Relaxed structures: Pd

The amount of Re in Pd was varied, by putting it in place of one Pd atom in cells of 27, 16 and 8 atoms. In each cell the atoms and the lattice relaxed.

Re substituting for Pd in Pd (Fm-3m), 3.7% Re, relaxed in r2SCAN (our DFT code):
{"group": "Fm-3m", "cell": {"a": 11.709}, "sites": [["Pd", "24e", 0, 0, 0.3339], ["Pd", "32f", 0.1667, 0.1667, 0.3333], ["Pd", "48h", 0, 0.1637, 0.1637], ["Re", "4a", 0, 0, 0]]}

Re substituting for Pd in Pd (Fm-3m), 3.7% Re, relaxed in PBEsol (our DFT code):
{"group": "Fm-3m", "cell": {"a": 11.617}, "sites": [["Pd", "24e", 0, 0, 0.3339], ["Pd", "32f", 0.1667, 0.1667, 0.3333], ["Pd", "48h", 0, 0.1641, 0.1641], ["Re", "4a", 0, 0, 0]]}

Re substituting for Pd in Pd (Fm-3m), 3.7% Re, relaxed in HSE06 (our DFT code):
{"group": "Fm-3m", "cell": {"a": 11.704}, "sites": [["Pd", "24e", 0, 0, 0.3337], ["Pd", "32f", 0.1666, 0.1666, 0.3334], ["Pd", "48h", 0, 0.163, 0.163], ["Re", "4a", 0, 0, 0]]}

Re substituting for Pd in Pd (Fm-3m), 3.7% Re, relaxed in HISS (our DFT code):
{"group": "Fm-3m", "cell": {"a": 11.696}, "sites": [["Pd", "24e", 0, 0, 0.3334], ["Pd", "32f", 0.1664, 0.1664, 0.3336], ["Pd", "48h", 0, 0.1627, 0.1627], ["Re", "4a", 0, 0, 0]]}

Re substituting for Pd in Pd (Fm-3m), 6.25% Re, relaxed in r2SCAN (our DFT code):
{"group": "Im-3m", "cell": {"a": 7.796}, "sites": [["Pd", "6b", 0, 0, 0.5], ["Pd", "24h", 0, 0.2463, 0.2463], ["Re", "2a", 0, 0, 0]]}

Re substituting for Pd in Pd (Fm-3m), 6.25% Re, relaxed in PBEsol (our DFT code):
{"group": "Im-3m", "cell": {"a": 7.736}, "sites": [["Pd", "6b", 0, 0, 0.5], ["Pd", "24h", 0, 0.2467, 0.2467], ["Re", "2a", 0, 0, 0]]}

Re substituting for Pd in Pd (Fm-3m), 6.25% Re, relaxed in HSE06 (our DFT code):
{"group": "Im-3m", "cell": {"a": 7.79}, "sites": [["Pd", "6b", 0, 0, 0.5], ["Pd", "24h", 0, 0.2455, 0.2455], ["Re", "2a", 0, 0, 0]]}

Re substituting for Pd in Pd (Fm-3m), 6.25% Re, relaxed in HISS (our DFT code):
{"group": "Im-3m", "cell": {"a": 7.784}, "sites": [["Pd", "6b", 0, 0, 0.5], ["Pd", "24h", 0, 0.245, 0.245], ["Re", "2a", 0, 0, 0]]}

Re substituting for Pd in Pd (Fm-3m), 12.5% Re, spin-polarized, relaxed in r2SCAN (our DFT code):
{"group": "Fm-3m", "cell": {"a": 7.796}, "sites": [["Pd", "4b", 0, 0, 0.5], ["Pd", "24d", 0, 0.25, 0.25], ["Re", "4a", 0, 0, 0]]}

Re substituting for Pd in Pd (Fm-3m), 12.5% Re, spin-polarized, relaxed in PBEsol (our DFT code):
{"group": "Fm-3m", "cell": {"a": 7.733}, "sites": [["Pd", "4b", 0, 0, 0.5], ["Pd", "24d", 0, 0.25, 0.25], ["Re", "4a", 0, 0, 0]]}

Re substituting for Pd in Pd (Fm-3m), 12.5% Re, spin-polarized, relaxed in WC (GPAW) (doubtful):
{"group": "Fm-3m", "cell": {"a": 7.756}, "sites": [["Pd", "4b", 0, 0, 0.5], ["Pd", "24d", 0, 0.25, 0.25], ["Re", "4a", 0, 0, 0]]}

Re substituting for Pd in Pd (Fm-3m), 12.5% Re, spin-polarized, relaxed in LAK (VASP) (doubtful):
{"group": "Fm-3m", "cell": {"a": 8.025}, "sites": [["Pd", "4b", 0, 0, 0.5], ["Pd", "24d", 0, 0.25, 0.25], ["Re", "4a", 0, 0, 0]]}

Re substituting for Pd in Pd (Fm-3m), 12.5% Re, spin-polarized, relaxed in HSE06 (our DFT code):
{"group": "Fm-3m", "cell": {"a": 7.796}, "sites": [["Pd", "4b", 0, 0, 0.5], ["Pd", "24d", 0, 0.25, 0.25], ["Re", "4a", 0, 0, 0]]}

Re substituting for Pd in Pd (Fm-3m), 12.5% Re, spin-polarized, relaxed in HISS (our DFT code):
{"group": "Fm-3m", "cell": {"a": 7.805}, "sites": [["Pd", "4b", 0, 0, 0.5], ["Pd", "24d", 0, 0.25, 0.25], ["Re", "4a", 0, 0, 0]]}
